Tetragonal Y6ZnInC2 from first principles

This crystal was modelled from Lu6ZnSnC2 (P4/mmm; itself made from Mn3SnC by substitution) by replacing Sn by In, then replacing Lu by Y.

How was it computed?
We optimised the atoms and lattice with plane-wave PBEsol in VASP, keeping the symmetry. For comparison we relaxed it with the machine-learned potential MACE-MPA-0.

Computing times, on virtual CPUs of a shared server
Method | k-points | One run
PBEsol (VASP) | 7×7×3 | 2.2 min on 2 CPUs
MACE-MPA-0 | n/a | under 1 s on 1 CPU
One run is the wall time to compute the 10-atom cell from scratch, at fixed geometry with those k-points, plus any analysis of its bands, orbitals and charges, which differs between methods.

A machine-learned potential finds that this structure, once disturbed, distorts and gains at least 9 meV per atom. The density of states is a broadened average over interpolated bands, and can be 20% or more from the value at the Fermi level itself. The formation energy's elemental references include diamond-cubic C.

Where are the atoms?
{"space_group": "P4/mmm (No. 123)", "abc_angstrom": [4.842, 4.842, 9.709], "angles": [90, 90, 90], "sites": [["C", "2h", 0.5, 0.5, 0.2502], ["Zn", "1a", 0, 0, 0], ["In", "1b", 0, 0, 0.5], ["Y", "1c", 0.5, 0.5, 0], ["Y", "4i", 0, 0.5, 0.2478], ["Y", "1d", 0.5, 0.5, 0.5]]}

What does the calculation predict?
Property | PBEsol | MACE-MPA-0
Formation energy (eV/atom) | −0.424 | −0.427
Volume per atom (Å³) | 22.76 | 23.39
Bulk modulus (GPa) | n/a | 74
Density of states at E_F (states/eV per atom) | 0.87 | n/a

It has no band gap in PBEsol.

What is known of its stability?
At 0 K, MACE-MPA-0 finds it unstable, with imaginary vibration in a supercell of 40 atoms (down to 50i cm⁻¹).